Monoclinic ZnHfSiO5 from first principles

This crystal was derived from CaHfSiO5 (C2/c) by replacing Ca by Zn.

How was it computed?
The geometry is from r2SCAN (our DFT code, 500 eV cutoff) under symmetry constraints. Single-point runs followed with the hybrid HSE06 (VASP). Values from PBEsol (our DFT code) follow a separate relaxation.

Computing times, on virtual CPUs of a shared AMD EPYC server
Method | k-points | One run
r2SCAN (our DFT code) | 5×5×4 | 83 s on 1 CPU
PBEsol (our DFT code) | 5×5×4 | 46 s on 1 CPU
r2SCAN+D3(BJ)-ATM (our DFT code) | 5×5×4 | 46 s on 1 CPU
DD-RSH-CAM (our DFT code) | 3×3×2 | 83 s on 1 CPU
HSE06 (VASP) | 3×3×2 | not given
HSE06+BSE (VASP) | 4×4×3 | not given
One run is the wall time to compute the 16-atom cell from scratch, at fixed geometry with those k-points, plus any analysis of its bands, orbitals and charges, which differs between methods. One run of DD-RSH-CAM (our DFT code) leaves out the run for its permittivity. The time of a method with +BSE in its name includes its semilocal bands and screening, but not the run whose gap it borrows.

The cell's proportions changed by 26% as it relaxed. A machine-learned potential finds that this structure, once disturbed, distorts and gains at least 7 meV per atom.

Where are the atoms?
The crystal is monoclinic, C2/c (No. 15), with a = 7.654 Å, b = 8.131 Å, c = 7.619 Å, β = 119.4°. Its sites are O 4e (0, 0.092, 3/4), 8f (0.011, 0.244, 0.080), 8f (0.315, 0.009, 0.651); Si 4e (0, 0.356, 1/4); Zn 4e (0, 0.681, 1/4); Hf 4a (0, 0, 0). Hf has 6 O at 2.04 to 2.10 Å; Zn has 3 O at 1.85 to 1.98 Å; Si has 4 O at 1.62 to 1.65 Å.

What is known of its stability?
At 0 K, r2SCAN finds it unstable, with imaginary vibration at the zone centre (down to 115i cm⁻¹).

What does the calculation predict?
Property | r2SCAN | HSE06 | PBEsol
Band gap (eV) | 4.30 | 5.54 | 3.67
Formation energy (eV/atom) | −2.916 | n/a | −2.715
Volume per atom (Å³) | 12.91 | n/a | 12.93
Harmonic-mean electron mass (m_e) | 0.496 | n/a | 0.486
Long-wavelength refractive index | 1.82 | n/a | 1.89
Highest TO phonon at Γ (cm⁻¹) | 1009 | n/a | 986

In r2SCAN the gap is indirect; the valence edge is mainly O p. The hybrid DD-RSH-CAM in our DFT code disagrees on the band gap, giving 7.52 eV. Excitons were added by the Bethe-Salpeter equation (HSE06+BSE, in VASP), on PBEsol bands moved rigidly to the gap of HSE06. The equation's k-mesh and limited bands can put its refractive index 5% off, or 10% near the absorption edge. HSE06's gap is often 1 to 3 eV too narrow in a wide-gap crystal, and about 1 eV in a thin film, which puts the excitons too low by as much, and an index up to 15% too high. In HSE06+BSE, the mean refractive index at 589 nm is 1.91.